Relaxed structures: MoWSe4

In a sheet of MoWSe4, every Mo atom was replaced by V, Ta or Re. Each began in the structure of MoWSe4, and the atoms and the in-plane lattice relaxed within its symmetry.

A sheet of MoWSe4, relaxed in PBE (GPAW):
6
Lattice="5.9546 0 0 0 3.2945 0 0 0 16.799" pbc="T T F"
Se 0.814 0 6.533
Se 3.817 1.647 7.012
Mo 0.168 1.647 8.326
W 2.432 0 8.499
Se 4.722 0 9.817
Se 1.795 1.647 10.299

A sheet of VWSe4, spin-polarized, relaxed in PBE (GPAW):
6
Lattice="5.99 0 0 0 3.2377 0 0 0 16.7106" pbc="T T F"
Se 0.788 0 6.539
Se 3.885 1.619 6.944
V 0.134 1.619 8.295
W 2.47 0 8.414
Se 4.765 0 9.723
Se 1.787 1.619 10.206

A sheet of TaWSe4, relaxed in PBE (GPAW):
6
Lattice="6.1112 0 0 0 3.3027 0 0 0 16.793" pbc="T T F"
Se 0.869 0 6.498
Se 3.905 1.651 6.962
Ta 0.113 1.651 8.337
W 2.531 0 8.453
Se 4.807 0 9.846
Se 1.884 1.651 10.273

A sheet of ReWSe4, unstable to distortion according to a learned potential, relaxed in PBE (GPAW):
6
Lattice="5.9319 0 0 0 3.2662 0 0 0 16.7518" pbc="T T F"
Se 0.84 0 6.511
Se 3.838 1.633 6.964
Re 0.135 1.633 8.312
W 2.428 0 8.437
Se 4.715 0 9.78
Se 1.74 1.633 10.241

A sheet of VWSe4, held on the lattice of MoWSe4, spin-polarized, relaxed in PBE (GPAW):
6
Lattice="5.9581 0 0 0 3.2933 0 0 0 16.799" pbc="T T F"
Se 0.777 0 6.612
Se 3.852 1.647 7.013
V 0.129 1.647 8.348
W 2.463 0 8.479
Se 4.751 0 9.78
Se 1.783 1.647 10.252
